Crystal record: IrAuIn4 (R-3m)

The starting structure is that of PtIn2 (Fm-3m), with Pt replaced by equal parts of Ir and Au in one ordered arrangement.

Method
We optimised the atoms and lattice with plane-wave PBE in Quantum ESPRESSO, keeping the symmetry. For comparison we relaxed it with the machine-learned potential PET-MAD-S 1.6.

Computing times, on virtual CPUs of a shared server
Method | k-points | One run
PBE (Quantum ESPRESSO) | 9×9×9 | 94 s on 8 CPUs
PET-MAD-S 1.6 | n/a | under 1 s on 1 CPU
One run is the wall time to compute the 6-atom cell from scratch, at fixed geometry with those k-points, plus any analysis of its bands, orbitals and charges, which differs between methods.

The density of states is a broadened average over interpolated bands, and can be 20% or more from the value at the Fermi level itself.

Properties
Property | PBE | PET-MAD-S 1.6
Formation energy (eV/atom) | −0.201 | −0.324
Volume per atom (Å³) | 23.33 | 22.54
Bulk modulus (GPa) | n/a | 86
Density of states at E_F (states/eV per atom) | 0.43 | n/a

It has no band gap in PBE, and the states at the Fermi level are mainly In p and Ir d.

Stability
At 0 K, PET-MAD-S 1.6 finds no imaginary vibration in a supercell of 48 atoms.

Structure
data_IrAuIn4
_symmetry_space_group_name_H-M 'R-3m'
_symmetry_Int_Tables_number 166
_cell_length_a 4.621
_cell_length_b 4.621
_cell_length_c 22.704
_cell_angle_alpha 90
_cell_angle_beta 90
_cell_angle_gamma 120
loop_
_atom_site_label
_atom_site_fract_x
_atom_site_fract_y
_atom_site_fract_z
In1 0 0 0.3692
In2 0 0 0.1206
Ir1 0 0 0
Au1 0 0 0.5